Relaxed structures: Ba2SiTe4

In Ba2SiTe4, a fraction x of the Si atoms was replaced by Ge. Every composition used one cell of 14 atoms with 2 of these sites, and the atoms and the lattice relaxed.

Ba2SiTe4 (P21/m), relaxed in HSE06 (our DFT code):
{"group": "P2_1/m", "cell": {"a": 7.609, "b": 7.658, "c": 9.642, "beta": 108.44}, "sites": [["Ba", "2e", 0.2231, 0.25, 0.0517], ["Ba", "2e", 0.2699, 0.25, 0.5703], ["Si", "2e", 0.2139, 0.75, 0.7953], ["Te", "2e", 0.3777, 0.75, 0.0648], ["Te", "2e", 0.4061, 0.75, 0.6264], ["Te", "4f", 0.0018, 0.5043, 0.2655]]}

Ba2SiTe4 (P21/m), relaxed in SCAN+rVV10 (VASP):
{"group": "P2_1/m", "cell": {"a": 7.532, "b": 7.623, "c": 9.617, "beta": 108.75}, "sites": [["Ba", "2e", 0.2195, 0.25, 0.0507], ["Ba", "2e", 0.2775, 0.25, 0.5749], ["Si", "2e", 0.2104, 0.75, 0.7925], ["Te", "2e", 0.3755, 0.75, 0.065], ["Te", "2e", 0.4064, 0.75, 0.6246], ["Te", "4f", 0.007, 0.5065, 0.269]]}

Ba4SiGeTe8 (Pm), relaxed in HSE06 (our DFT code):
{"group": "Pm", "cell": {"a": 7.688, "b": 7.677, "c": 9.603, "beta": 108.31}, "sites": [["Ba", "1a", 0.2297, 0, 0.0549], ["Ba", "1a", 0.2619, 0, 0.5676], ["Ba", "1b", 0.735, 0.5, 0.4329], ["Ba", "1b", 0.7721, 0.5, 0.9448], ["Ge", "1a", 0.7822, 0, 0.2015], ["Si", "1b", 0.2164, 0.5, 0.7977], ["Te", "1a", 0.5932, 0, 0.3815], ["Te", "1a", 0.6136, 0, 0.9239], ["Te", "1b", 0.3839, 0.5, 0.0675], ["Te", "1b", 0.4015, 0.5, 0.6236], ["Te", "2c", 0.0014, 0.2468, 0.7387], ["Te", "2c", 0.0038, 0.259, 0.2634]]}

Ba4SiGeTe8 (Pm), relaxed in SCAN+rVV10 (VASP):
{"group": "Pm", "cell": {"a": 7.619, "b": 7.634, "c": 9.559, "beta": 108.48}, "sites": [["Ba", "1a", 0.2288, 0, 0.0559], ["Ba", "1a", 0.267, 0, 0.5697], ["Ba", "1b", 0.7295, 0.5, 0.4301], ["Ba", "1b", 0.7737, 0.5, 0.945], ["Ge", "1a", 0.7856, 0, 0.2022], ["Si", "1b", 0.213, 0.5, 0.7961], ["Te", "1a", 0.5954, 0, 0.3847], ["Te", "1a", 0.6147, 0, 0.9216], ["Te", "1b", 0.3818, 0.5, 0.0693], ["Te", "1b", 0.4001, 0.5, 0.6208], ["Te", "2c", 0.0086, 0.2617, 0.2656], ["Te", "2c", 0.9966, 0.2444, 0.7367]]}

Ba2GeTe4 (P21/m), relaxed in HSE06 (our DFT code):
{"group": "P2_1/m", "cell": {"a": 7.752, "b": 7.695, "c": 9.574, "beta": 108.19}, "sites": [["Ba", "2e", 0.2332, 0.25, 0.0578], ["Ba", "2e", 0.2581, 0.25, 0.565], ["Ge", "2e", 0.2198, 0.75, 0.8003], ["Te", "2e", 0.3916, 0.75, 0.0782], ["Te", "2e", 0.4032, 0.75, 0.6163], ["Te", "4f", 0.0013, 0.5078, 0.2598]]}

Ba2GeTe4 (P21/m), relaxed in SCAN+rVV10 (VASP):
{"group": "P2_1/m", "cell": {"a": 7.679, "b": 7.643, "c": 9.511, "beta": 108.27}, "sites": [["Ba", "2e", 0.2343, 0.25, 0.0577], ["Ba", "2e", 0.2637, 0.25, 0.5666], ["Ge", "2e", 0.2144, 0.75, 0.7996], ["Te", "2e", 0.3891, 0.75, 0.0812], ["Te", "2e", 0.3998, 0.75, 0.6129], ["Te", "4f", 0.0074, 0.5111, 0.2617]]}
